Relaxed structures from a DFT study of interstitial Cr in SrTiO3 (Pm-3m)

They can include metastable forms and reference structures, such as a clean host or a free molecule. Learned potentials proposed many of the starting structures, and made any amorphous part.

A periodic cell (CrO36Sr12Ti12, charge +4, net moment 2 μB), relaxed in DD-RSH-CAM:
61
Lattice="3.9067 7.8133 3.9067 3.9067 3.9067 -7.8133 -3.9067 7.8133 -3.9067" pbc="T T T"
Ti 1.935 9.814 -9.728
O 1.971 15.638 -9.678
O -0.017 9.765 -9.625
O 1.864 7.641 -9.31
O 1.762 13.609 -7.877
Cr 2.658 6.674 -7.804
O 2.036 9.976 -7.809
Sr 0.039 11.686 -7.752
Sr 3.892 15.662 -7.819
O 2.078 7.736 -6.431
O 3.645 5.849 -6.345
O 3.849 13.589 -6.131
Ti 2.038 9.816 -5.965
O 0.012 9.667 -5.946
Ti 1.909 13.677 -5.906
O 1.988 15.603 -5.904
Ti -1.796 9.769 -5.769
O 3.941 9.783 -5.839
O 1.915 11.682 -5.783
O 0.048 13.698 -5.83
O -2.013 7.799 -5.707
Ti 5.978 9.838 -5.712
O 1.888 3.852 -5.572
Ti 1.829 5.646 -5.613
O -0.018 5.92 -5.625
O 2.115 6.031 -3.888
Sr -3.81 7.715 -3.863
Sr 3.989 7.837 -3.934
O 1.923 9.609 -3.942
O -1.753 9.875 -3.876
O 5.922 9.866 -3.87
Sr 3.786 11.584 -3.926
Sr 0.119 11.755 -3.899
O 5.371 13.339 -3.865
O 2.024 13.702 -3.874
Sr 3.73 15.635 -3.871
Sr -0.018 7.808 -3.845
Sr -0.016 3.873 -3.735
O -1.955 7.793 -2.054
Ti 2.044 9.755 -2.05
O 1.978 11.68 -2.05
O 2.02 3.892 -2.007
O 3.91 9.705 -2.046
Ti -1.808 9.798 -1.955
O 0.061 5.824 -1.939
Ti 2.037 5.962 -1.926
O 1.943 7.827 -1.885
O 0.041 13.634 -1.891
Ti 1.977 13.646 -1.926
Ti 5.852 9.71 -1.836
O -0.004 9.754 -1.831
O -0.201 2.133 -1.341
Sr -0.015 7.793 -0.093
Sr 0.622 4.308 0.043
O 2.136 5.918 -0.003
Sr 3.948 7.737 0.018
O 2.116 9.865 0.005
O 5.687 9.637 0.08
O 1.907 13.456 0.121
Ti 1.757 9.649 1.725
O 2.035 7.819 1.877

A periodic cell (CrO36Sr12Ti12, charge +3, net moment 3 μB), relaxed in DD-RSH-CAM:
61
Lattice="3.9067 7.8133 3.9067 3.9067 3.9067 -7.8133 -3.9067 7.8133 -3.9067" pbc="T T T"
O 0.044 9.857 -9.773
Sr 0.76 7.943 -7.853
Sr 3.9 3.902 -7.795
O 2.066 5.835 -7.753
O 2.05 9.875 -7.778
Sr 0.054 11.635 -7.76
Sr 3.905 11.692 -7.779
O 2.046 13.683 -7.768
Sr 3.903 15.581 -7.658
Ti 1.957 13.601 -5.889
Ti 2.177 5.859 -5.827
O 2.124 7.801 -5.834
O 5.704 7.779 -5.827
O 0.029 9.659 -5.769
Ti 5.844 9.733 -5.826
Ti -1.971 9.804 -5.77
Ti 2.015 9.806 -5.755
O 3.921 9.871 -5.79
O 1.87 11.722 -5.776
O 3.919 5.694 -5.706
O 3.881 13.583 -5.717
O 2.093 15.553 -5.595
O 1.726 5.882 -3.966
Sr 0.028 7.829 -3.959
O -1.801 5.88 -3.91
Sr 3.933 7.848 -3.876
O -2.006 9.793 -3.883
O 2.025 9.768 -3.85
Sr -0.039 11.722 -3.91
Sr 3.955 11.788 -3.872
O 1.476 13.691 -3.926
Sr -0.01 3.851 -3.815
O 5.802 9.675 -3.776
O 2.111 17.318 -3.809
Cr 2.22 15.367 -3.636
O 3.444 14.204 -2.531
O 3.824 5.916 -2.158
Ti 1.954 5.861 -2.055
O -0.024 2.074 -1.996
O 2.004 3.879 -2.015
Ti -1.851 5.973 -1.962
O -1.82 7.837 -1.971
O 0.006 9.908 -1.987
O 0.017 5.786 -1.897
O 1.847 7.811 -1.948
Ti -1.838 9.806 -1.918
Ti 1.992 9.75 -1.945
Ti 5.888 9.799 -1.944
O 2.128 11.723 -1.91
O 5.727 11.695 -1.86
O 1.559 15.652 -1.919
O 3.905 9.636 -1.801
Ti 1.814 13.529 -1.811
O -0.066 13.467 -1.736
Sr 0.138 3.968 -0.01
O 1.985 5.814 0.047
Sr 3.461 7.787 -0.032
O 1.855 9.719 0.039
O 1.956 11.716 1.896
O 2.041 7.774 2.026
Ti 2 9.759 1.962

A periodic cell (CrO36Sr12Ti12, charge +2, net moment 4 μB), relaxed in DD-RSH-CAM:
61
Lattice="3.9067 7.8133 3.9067 3.9067 3.9067 -7.8133 -3.9067 7.8133 -3.9067" pbc="T T T"
O 1.926 11.714 -9.785
Ti 1.941 9.69 -9.712
Ti 1.943 13.725 -9.717
Sr -0.029 11.734 -7.876
Sr 3.87 7.744 -7.818
O -1.914 9.751 -7.804
O 1.888 9.773 -7.837
O 1.978 13.68 -7.829
Sr 3.886 15.669 -7.818
O 3.906 9.718 -5.979
Ti 1.929 5.853 -5.879
O -1.949 7.81 -5.856
O 1.96 7.808 -5.885
Ti -1.99 9.828 -5.943
Ti 1.946 9.805 -5.903
O 2.009 11.717 -5.879
O 5.761 11.722 -5.901
O 0.007 13.597 -5.9
Ti 1.932 13.666 -5.875
Ti 5.798 13.684 -5.915
O 1.871 15.619 -5.856
O 3.865 17.548 -5.913
O 3.903 5.863 -5.847
O 0.022 9.785 -5.822
O 3.874 13.74 -5.834
Sr 7.2 11.67 -3.952
Sr -0.003 3.964 -3.932
O 1.95 5.847 -3.904
O -1.934 5.869 -3.905
Cr -1.967 7.808 -3.913
Sr 3.958 7.817 -3.915
Sr 0.582 7.851 -3.892
O -1.998 9.748 -3.919
O 5.73 9.744 -3.908
O 2.056 9.778 -3.913
Sr -0.018 11.663 -3.932
Sr 3.818 11.704 -3.929
O 1.903 13.657 -3.904
O 5.838 13.676 -3.919
Sr 3.892 15.601 -3.874
O -1.947 3.916 -1.963
O 1.923 3.886 -1.958
O 0.008 9.727 -2.018
O -1.941 11.705 -1.968
O 1.917 11.727 -1.953
Ti 1.917 13.612 -2.029
O 3.891 13.664 -1.979
Ti 1.969 5.835 -1.936
O 0.009 5.869 -1.915
O 2.021 7.803 -1.931
Ti 5.822 9.715 -1.944
Ti 1.975 9.788 -1.915
O 5.834 11.716 -1.945
O -0.029 13.706 -1.904
O 3.882 9.806 -1.847
O 2.013 5.829 -0.012
Sr -0.008 7.812 -0.047
Sr 3.877 7.801 0.012
O 1.867 9.788 -0.001
Ti 1.89 5.827 1.877
O 3.875 9.744 1.899

A periodic cell (CrO36Sr12Ti12, charge +2, net moment 4 μB), relaxed in HSE06:
61
Lattice="3.9067 7.8133 3.9067 3.9067 3.9067 -7.8133 -3.9067 7.8133 -3.9067" pbc="T T T"
O 0.026 9.796 -9.811
O 2.08 5.856 -7.797
Sr 0.605 7.803 -7.768
O -1.861 9.748 -7.808
O 1.99 9.794 -7.806
Sr 0.028 11.661 -7.802
Sr 3.856 11.685 -7.807
O 2.034 13.657 -7.793
Sr 3.926 15.615 -7.762
O 0.027 5.896 -5.92
Ti 1.972 13.609 -5.901
Ti 2.017 5.825 -5.809
O 3.932 5.778 -5.766
O 2.06 7.812 -5.816
O 5.801 7.797 -5.833
O 0.031 9.729 -5.803
Ti 5.864 9.715 -5.827
Ti -1.915 9.816 -5.789
Ti 2.01 9.772 -5.788
O 3.913 9.802 -5.844
O 1.942 11.73 -5.837
O 5.845 11.709 -5.828
O 3.913 13.68 -5.753
O 1.977 15.623 -5.839
O 1.914 5.826 -3.907
O -1.883 5.868 -3.915
Sr 0.033 7.812 -3.914
Sr 3.914 7.801 -3.864
O -2.01 9.771 -3.906
O 2.009 9.786 -3.888
O 5.811 9.753 -3.879
Sr 0.011 11.765 -3.887
Sr 3.935 11.761 -3.899
O 1.878 13.685 -3.892
Cr 1.968 15.623 -3.897
O -1.928 3.91 -1.968
O 1.981 3.884 -1.958
O 0.012 5.813 -1.953
Ti 1.942 5.84 -1.993
Ti -1.912 5.886 -1.955
O 3.89 5.88 -1.99
O -1.88 7.818 -1.958
O 1.874 7.803 -1.974
O -0.006 9.834 -2.02
Ti 1.939 9.787 -1.972
Ti 5.875 9.818 -2.005
O 1.949 15.62 -1.956
O 3.892 9.72 -1.87
Ti -1.928 9.758 -1.942
O 1.989 11.723 -1.945
O 5.84 11.705 -1.944
O -0.016 13.632 -1.894
Ti 1.983 13.612 -1.874
Sr 0.09 3.919 0.018
O 1.938 5.818 0.008
Sr 3.333 7.801 -0.013
O 1.848 9.758 0.003
Sr 3.914 11.662 0.022
Sr 0.024 15.63 -0.035
O 3.918 9.752 1.86
Ti 1.986 9.753 1.97

A periodic cell (CrO36Sr12Ti12, charge +5, atomic moments summing to 0.9 μB), relaxed in r2SCAN:
61
Lattice="3.9067 7.8133 3.9067 3.9067 3.9067 -7.8133 -3.9067 7.8133 -3.9067" pbc="T T T"
O 2.019 7.796 -9.628
O 1.93 15.59 -9.604
Ti 2.119 13.78 -9.46
O 2.019 9.985 -7.883
Sr 0.004 11.711 -7.901
Sr 3.829 7.951 -7.828
Sr 3.955 11.664 -7.761
O 1.768 13.483 -7.755
Sr 3.959 15.613 -7.716
O 4.118 5.751 -6.443
O 0.007 9.685 -6.096
Ti -1.819 9.878 -6.121
O 2.034 7.793 -5.971
O 3.925 13.665 -5.975
O 1.965 15.571 -5.952
Ti 1.863 5.838 -5.919
Ti 1.963 9.788 -5.851
O 3.887 9.765 -5.866
O 1.949 3.868 -5.76
Ti 5.758 13.616 -5.829
O 3.878 17.553 -5.812
O 0.006 5.925 -5.726
O 1.965 11.719 -5.702
O 0.008 13.653 -5.719
Ti 1.904 13.667 -5.74
O -2.011 7.937 -5.238
O 2.169 5.934 -3.948
Sr 0.211 7.754 -3.903
Sr 3.868 7.859 -3.886
Cr -2.598 9.038 -3.878
O 1.858 9.703 -3.897
O 5.72 9.693 -3.894
O -1.426 10.143 -3.902
Sr 7.298 11.281 -3.897
Sr 3.828 11.667 -3.879
O 5.663 13.516 -3.898
Sr 3.959 15.582 -3.948
Sr 0.17 11.882 -3.846
O 2.028 13.841 -3.825
O -1.993 7.952 -2.507
O 1.921 3.88 -2.178
O 0.018 5.903 -2.06
Ti -1.946 5.781 -1.963
Ti 1.97 5.872 -2.02
O 3.879 9.743 -2.001
Ti 5.792 9.656 -1.97
O 1.972 11.732 -2.004
O -0.009 13.67 -1.959
O 1.973 7.801 -1.868
Ti 2.003 9.736 -1.902
Ti 1.917 13.615 -1.839
O 0.034 9.727 -1.666
O 0.216 1.857 -1.314
O 1.902 5.714 -0.006
Sr 3.818 7.732 0.018
O 5.645 9.507 -0.007
Sr 3.887 11.745 -0.05
O 1.872 13.454 0.026
O 2.181 9.817 0.088
Ti 1.88 5.8 1.866
O 1.961 7.772 1.893

A periodic cell (CrO36Sr12Ti12, charge +4, atomic moments summing to 1.8 μB), relaxed in r2SCAN:
61
Lattice="3.9067 7.8133 3.9067 3.9067 3.9067 -7.8133 -3.9067 7.8133 -3.9067" pbc="T T T"
Ti 1.953 9.771 -9.727
O 1.949 15.645 -9.655
O -0.019 9.748 -9.621
O 1.899 7.669 -9.307
O 1.733 13.586 -7.865
Cr 2.695 6.663 -7.81
O 2.044 9.976 -7.815
Sr 0.034 11.664 -7.75
Sr 3.876 15.641 -7.832
O 2.096 7.733 -6.427
O 3.725 5.856 -6.341
O 3.854 13.607 -6.134
O 0.014 9.65 -5.961
Ti 2.016 9.787 -5.943
Ti 1.907 13.657 -5.892
O 1.988 15.599 -5.917
Ti -1.845 9.767 -5.774
O 3.946 9.79 -5.827
O 1.909 11.686 -5.765
O 0.031 13.7 -5.799
O -2.042 7.801 -5.7
Ti 5.97 9.822 -5.727
O 1.915 3.867 -5.574
Ti 1.857 5.683 -5.621
O 0.001 5.958 -5.632
O 1.9 9.579 -3.959
O 2.14 6.071 -3.883
Sr 3.988 7.842 -3.915
O -1.741 9.902 -3.878
O 5.922 9.882 -3.851
Sr 3.785 11.566 -3.921
Sr 0.105 11.745 -3.888
O 5.386 13.317 -3.875
O 2.046 13.714 -3.883
Sr 3.737 15.64 -3.873
Sr 0.003 3.881 -3.78
Sr -0.029 7.823 -3.835
O -1.965 7.797 -2.069
O 3.908 9.702 -2.056
O 1.991 11.684 -2.065
O 2.008 3.915 -2.023
O 0.045 5.822 -1.959
Ti -1.865 9.779 -1.951
Ti 2.014 9.756 -2.036
Ti 2.033 5.954 -1.93
O 1.922 7.833 -1.851
Ti 5.851 9.704 -1.851
O 0.042 13.615 -1.903
Ti 1.975 13.647 -1.928
O 0.001 9.765 -1.813
O -0.147 2.124 -1.362
Sr -0.025 7.806 -0.078
Sr 0.584 4.317 0.043
O 2.125 5.922 0.025
Sr 3.938 7.744 0.008
O 2.143 9.895 -0.008
O 5.658 9.641 0.087
O 1.906 13.431 0.096
Sr 0.078 15.49 0.053
Ti 1.777 9.66 1.729
O 2.06 7.831 1.877

A periodic cell (CrO36Sr12Ti12, charge +2, net moment 4 μB), relaxed in DD-RSH-CAM:
61
Lattice="3.9067 7.8133 3.9067 3.9067 3.9067 -7.8133 -3.9067 7.8133 -3.9067" pbc="T T T"
O 0.025 9.788 -9.793
O 2.05 5.857 -7.797
Sr 0.612 7.809 -7.769
O -1.889 9.748 -7.808
O 2.003 9.787 -7.806
Sr 0.026 11.656 -7.807
Sr 3.854 11.686 -7.811
O 2.012 13.656 -7.794
Sr 3.926 15.609 -7.758
O 0.024 5.878 -5.89
O -1.944 7.807 -5.862
Ti 1.968 13.606 -5.907
Ti 2.017 5.824 -5.807
O 3.932 5.794 -5.792
O 2.043 7.813 -5.817
O 5.815 7.799 -5.837
O 0.029 9.745 -5.821
Ti 5.862 9.715 -5.825
Ti -1.913 9.818 -5.786
Ti 2.012 9.776 -5.789
O 3.913 9.79 -5.825
O 1.956 11.729 -5.843
O 5.841 11.71 -5.835
O 3.913 13.683 -5.783
O 1.967 15.623 -5.838
O 1.94 5.823 -3.906
O -1.905 5.866 -3.913
Sr 0.036 7.812 -3.916
Sr 3.913 7.8 -3.863
O -1.986 9.771 -3.905
O 1.985 9.79 -3.889
O 5.834 9.754 -3.881
Sr 0.014 11.77 -3.884
Sr 3.936 11.768 -3.901
O 1.909 13.683 -3.893
Cr 1.968 15.623 -3.895
O -1.925 3.911 -1.961
O 1.97 3.885 -1.953
O 0.012 5.826 -1.972
Ti 1.94 5.836 -1.995
Ti -1.911 5.886 -1.96
O 3.892 5.867 -1.971
O -1.892 7.818 -1.954
O 1.89 7.803 -1.974
O -0.005 9.818 -1.995
Ti 1.939 9.788 -1.977
Ti 5.876 9.822 -2.009
O 3.893 9.737 -1.899
Ti -1.928 9.758 -1.942
O 1.974 11.723 -1.944
O 5.856 11.705 -1.944
O -0.016 13.642 -1.913
Ti 1.982 13.608 -1.871
Sr 0.093 3.919 0.021
O 1.925 5.825 0.007
Sr 3.324 7.796 -0.014
O 1.877 9.758 0.002
Sr 3.915 11.654 0.023
Sr 0.025 15.635 -0.04
O 3.916 9.749 1.89
Ti 1.984 9.753 1.969
